Relaxed structures: HfTaNb6

One point defect at a time was put into HfTaNb6: Ta-on-Nb antisite (site 2 of 4); Nb vacancy (site 4 of 4). The perfect cell has 32 atoms. Its lattice was held, and the atoms relaxed.

HfTaNb6 (Amm2), relaxed in PBEsol:
{"group": "Amm2", "cell": {"a": 4.606, "b": 6.644, "c": 9.399}, "sites": [["Hf", "2a", 0, 0, 0.0008], ["Nb", "2a", 0, 0, 0.5079], ["Nb", "2b", 0.5, 0, 0.2501], ["Nb", "4d", 0, 0.2463, 0.255], ["Nb", "4e", 0.5, 0.2358, 0.5056], ["Ta", "2b", 0.5, 0, 0.7622]]}

A neutral Ta-on-Nb antisite (site 2 of 4) in HfTaNb6 (Amm2), 32-atom cell, relaxed in r2SCAN:
{"group": "Cmm2", "cell": {"a": 9.266, "b": 13.441, "c": 9.511}, "sites": [["Hf", "4c", 0.25, 0.25, 0.5002], ["Hf", "4d", 0.2485, 0.5, 0.9988], ["Nb", "2a", 0, 0, 0.7507], ["Nb", "4c", 0.25, 0.25, 0.9918], ["Nb", "4d", 0.2492, 0.5, 0.4929], ["Nb", "4e", 0, 0.1167, 0.4935], ["Nb", "4e", 0, 0.1332, 0.9938], ["Nb", "4e", 0, 0.2501, 0.2512], ["Nb", "4e", 0, 0.3664, 0.9953], ["Nb", "4e", 0, 0.3835, 0.4942], ["Nb", "8f", 0.2481, 0.1233, 0.7452], ["Nb", "8f", 0.2495, 0.1269, 0.2451], ["Ta", "2a", 0, 0, 0.2356], ["Ta", "2b", 0, 0.5, 0.2366], ["Ta", "2b", 0, 0.5, 0.7529], ["Ta", "4e", 0, 0.252, 0.7356]]}

A neutral Ta-on-Nb antisite (site 2 of 4) in HfTaNb6 (Amm2), 32-atom cell, relaxed in PBEsol:
{"group": "Cmm2", "cell": {"a": 9.212, "b": 13.288, "c": 9.399}, "sites": [["Hf", "4c", 0.25, 0.25, 0.4987], ["Hf", "4d", 0.2487, 0.5, 0.9975], ["Nb", "2a", 0, 0, 0.7497], ["Nb", "4c", 0.25, 0.25, 0.9923], ["Nb", "4d", 0.2491, 0.5, 0.4932], ["Nb", "4e", 0, 0.118, 0.494], ["Nb", "4e", 0, 0.1319, 0.9944], ["Nb", "4e", 0, 0.2501, 0.2499], ["Nb", "4e", 0, 0.3677, 0.9954], ["Nb", "4e", 0, 0.382, 0.4942], ["Nb", "8f", 0.2484, 0.1237, 0.745], ["Nb", "8f", 0.2496, 0.1264, 0.2448], ["Ta", "2a", 0, 0, 0.238], ["Ta", "2b", 0, 0.5, 0.2385], ["Ta", "2b", 0, 0.5, 0.7511], ["Ta", "4e", 0, 0.2518, 0.7378]]}

A neutral Nb vacancy (site 4 of 4) in HfTaNb6 (Amm2), 32-atom cell, relaxed in r2SCAN:
31
Lattice="-4.6328 6.7205 0 4.6328 6.7205 0 0 0 -9.5108" pbc="T T T"
Nb -2.316 4.912 -9.476
Hf -4.555 6.745 -9.501
Hf -0.078 6.745 -9.501
Nb 2.316 8.422 -9.456
Nb -2.316 8.526 -9.462
Nb -0.05 3.318 -9.441
Nb 2.316 4.977 -9.449
Nb 0.05 10.039 -9.441
Nb 0.054 5.044 -7.149
Nb -2.316 6.662 -7.052
Nb 2.316 6.718 -7.096
Nb -0.054 11.765 -7.149
Nb 0.018 1.653 -7.038
Nb -0.018 8.373 -7.038
Ta -2.316 10.071 -7.005
Ta 2.316 10.066 -7.031
Hf -0.282 3.515 -4.743
Nb 2.316 5.108 -4.691
Nb -4.479 6.666 -4.66
Nb -0.153 6.666 -4.66
Nb 2.316 8.15 -4.728
Nb -2.316 8.526 -4.681
Hf 0.282 10.236 -4.743
Nb 0.001 1.703 -2.374
Nb -2.316 3.359 -2.411
Nb 2.316 3.364 -2.383
Nb -0.001 8.423 -2.374
Nb 0.06 5.017 -2.267
Ta -2.316 6.68 -2.345
Ta 2.316 6.73 -2.294
Nb -0.06 11.738 -2.267

A neutral Nb vacancy (site 4 of 4) in HfTaNb6 (Amm2), 32-atom cell, relaxed in PBEsol:
31
Lattice="-4.6059 6.6442 0 4.6059 6.6442 0 0 0 -9.3992" pbc="T T T"
Nb -2.303 4.887 -9.36
Hf -4.545 6.661 -9.378
Hf -0.061 6.661 -9.378
Nb -2.303 8.402 -9.355
Nb -0.046 3.282 -9.334
Nb 2.303 4.913 -9.344
Nb 2.303 8.324 -9.345
Nb 0.046 9.927 -9.334
Nb 0.05 4.992 -7.055
Nb -0.05 11.636 -7.055
Nb 0.013 1.638 -6.962
Nb -2.303 6.59 -6.959
Nb 2.303 6.644 -7.005
Nb -0.013 8.282 -6.962
Ta 2.303 9.961 -6.955
Ta -2.303 9.949 -6.934
Hf -0.272 3.472 -4.68
Nb 2.303 8.083 -4.662
Hf 0.272 10.116 -4.68
Nb 2.303 5.037 -4.642
Nb -4.494 6.605 -4.614
Nb -0.112 6.605 -4.614
Nb -2.303 8.413 -4.636
Nb -2.303 3.321 -2.363
Nb -2.303 9.957 -2.357
Nb 0.003 1.677 -2.339
Ta -2.303 6.598 -2.336
Ta 2.303 6.651 -2.279
Nb -0.003 8.321 -2.339
Nb 0.054 4.963 -2.248
Nb -0.054 11.607 -2.248
